Relaxed structures: Ca8PdAu5

One point defect at a time was put into Ca8PdAu5: H interstitial; N interstitial. The perfect cell has 28 atoms. Its lattice was held, and the atoms relaxed.

A neutral H interstitial in Ca8PdAu5 (I-4), 28-atom cell, relaxed in r2SCAN (VASP):
29
Lattice="9.0146 0 0 0 9.0146 0 0 0 9.0609" pbc="T T T"
Pd 8.992 0.019 0.106
Ca 0.551 6.208 0.466
Ca 8.384 2.85 0.56
Au 6.719 5.604 1.149
Au 2.232 3.392 1.182
Ca 3.837 6.122 1.749
Ca 5.111 2.879 1.816
Au 4.491 9.007 2.28
Ca 7.377 8.391 2.783
Ca 1.622 0.648 2.855
Au 1.093 6.764 3.351
Au 7.887 2.238 3.454
Ca 7.318 5.101 4.048
Ca 1.66 3.934 4.086
Pd 4.488 4.5 4.546
Ca 3.926 7.335 5.014
Ca 5.101 1.686 5.071
Au 2.253 1.108 5.731
Au 6.755 7.862 5.672
Ca 0.655 7.35 6.234
Ca 8.381 1.593 6.356
Au 8.978 4.499 6.823
Ca 2.836 3.863 7.343
Ca 6.087 5.104 7.305
H 8.326 8.6 7.649
Au 3.371 6.752 7.909
Au 5.567 2.251 7.976
Ca 2.802 0.585 8.638
Ca 6.149 8.396 8.579

A neutral H interstitial in Ca8PdAu5 (I-4), 28-atom cell, relaxed in PBEsol (Quantum ESPRESSO):
29
Lattice="8.9112 0 0 0 8.9112 0 0 0 8.9563" pbc="T T T"
Pd 8.873 0.021 0.093
Ca 0.538 6.136 0.436
Ca 8.268 2.827 0.549
Au 6.633 5.542 1.143
Au 2.196 3.347 1.156
Ca 3.774 6.045 1.733
Ca 5.048 2.856 1.818
Au 4.43 8.905 2.257
Ca 1.589 0.641 2.81
Ca 7.288 8.285 2.757
Au 1.077 6.68 3.295
Au 7.801 2.209 3.419
Ca 1.64 3.877 4.038
Ca 7.245 5.049 4.01
Pd 4.44 4.449 4.499
Ca 3.906 7.261 4.942
Ca 5.066 1.665 5.02
Au 6.712 7.784 5.643
Au 2.241 1.098 5.652
Ca 0.686 7.27 6.153
Ca 8.293 1.566 6.3
Au 8.882 4.449 6.733
Ca 2.82 3.82 7.243
Ca 6.02 5.06 7.216
H 8.186 8.448 7.548
Au 3.34 6.682 7.812
Au 5.502 2.235 7.9
Ca 2.761 0.591 8.538
Ca 6.05 8.3 8.507

A neutral N interstitial in Ca8PdAu5 (I-4), 28-atom cell, relaxed in r2SCAN (VASP):
29
Lattice="9.0146 0 0 0 9.0146 0 0 0 9.0609" pbc="T T T"
Ca 0.442 6.818 0.245
Ca 8.205 3.552 0.633
Pd 8.772 0.804 0.853
Au 2.076 2.96 1.147
Au 6.489 5.97 1.073
Au 4.347 8.426 1.629
Ca 3.573 5.578 1.796
Ca 4.968 2.346 1.886
Ca 7.187 8.309 2.849
Ca 1.746 0.399 2.86
Au 7.936 2.075 3.318
Au 0.889 6.562 3.258
Ca 7.086 4.951 3.936
Ca 1.454 3.751 4.078
Pd 4.307 4.245 4.578
Ca 3.712 7.116 5.025
Ca 5.273 1.6 5.286
Au 2.365 1.255 5.577
Au 6.492 7.725 5.607
Ca 0.396 7.567 6.109
Ca 8.545 1.691 6.649
Au 8.966 4.67 6.757
Ca 6.066 5.176 7.236
Ca 2.806 3.985 7.4
Au 5.643 2.4 8.084
Au 3.666 6.832 8.129
N 0.035 8.787 8.054
Ca 2.414 0.482 8.402
Ca 6.531 8.577 8.432

A neutral N interstitial in Ca8PdAu5 (I-4), 28-atom cell, relaxed in PBEsol (Quantum ESPRESSO):
29
Lattice="8.9112 0 0 0 8.9112 0 0 0 8.9563" pbc="T T T"
Ca 0.46 6.752 0.199
Ca 8.032 3.552 0.648
Pd 8.733 0.839 0.835
Au 6.304 5.954 1.014
Au 1.974 2.888 1.129
Au 4.33 8.268 1.601
Ca 3.467 5.461 1.818
Ca 4.854 2.283 1.914
Ca 1.763 0.38 2.845
Ca 7.135 8.21 2.785
Au 0.824 6.489 3.194
Au 7.863 2.045 3.292
Ca 6.923 4.9 3.85
Ca 1.358 3.729 4.029
Pd 4.184 4.063 4.562
Ca 3.654 6.973 4.997
Ca 5.327 1.506 5.238
Au 2.434 1.378 5.493
Au 6.418 7.553 5.513
Ca 0.389 7.583 5.997
Ca 8.531 1.757 6.638
Au 8.871 4.711 6.671
Ca 5.996 5.062 7.12
Ca 2.767 3.956 7.338
Au 5.497 2.346 8.027
N 0.075 8.724 7.952
Au 3.735 6.743 8.097
Ca 2.462 0.471 8.28
Ca 6.507 8.49 8.3
